Relaxed structures: La4PbSb2

Biaxial strain was applied to La4PbSb2 in the (001) plane. Positive strain is tensile. Indices refer to the conventional cell of the ordered crystal (I-42d). The atoms and the rest of the lattice relaxed, so that the only stress is the imposed one.

La4PbSb2 (I-42d), relaxed in PBE (VASP):
{"group": "I-42d", "cell": {"a": 9.775, "c": 9.793}, "sites": [["La", "16e", 0.0699, 0.1769, 0.8065], ["Pb", "4b", 0, 0, 0.5], ["Sb", "8d", 0.1259, 0.25, 0.125]]}

La4PbSb2 (I-42d), +0.8% biaxial strain in the (001) plane, relaxed in PBE (VASP):
{"group": "I-42d", "cell": {"a": 9.853, "c": 9.745}, "sites": [["La", "16e", 0.0688, 0.1765, 0.8066], ["Pb", "4b", 0, 0, 0.5], ["Sb", "8d", 0.1273, 0.25, 0.125]]}

La4PbSb2 (I-42d), +1.6% biaxial strain in the (001) plane, relaxed in PBE (VASP):
{"group": "I-42d", "cell": {"a": 9.932, "c": 9.694}, "sites": [["La", "16e", 0.0676, 0.1761, 0.8066], ["Pb", "4b", 0, 0, 0.5], ["Sb", "8d", 0.1293, 0.25, 0.125]]}

La4PbSb2 (I-42d), +2.4% biaxial strain in the (001) plane, relaxed in PBE (VASP):
{"group": "I-42d", "cell": {"a": 10.01, "c": 9.639}, "sites": [["La", "16e", 0.0662, 0.1757, 0.8068], ["Pb", "4b", 0, 0, 0.5], ["Sb", "8d", 0.1322, 0.25, 0.125]]}

La4PbSb2 (I-42d), +2.4% biaxial strain in the (001) plane, other dimensions held, relaxed in PBE (VASP):
{"group": "I-42d", "cell": {"a": 10.01, "c": 9.793}, "sites": [["La", "16e", 0.0668, 0.1769, 0.8074], ["Pb", "4b", 0, 0, 0.5], ["Sb", "8d", 0.1288, 0.25, 0.125]]}
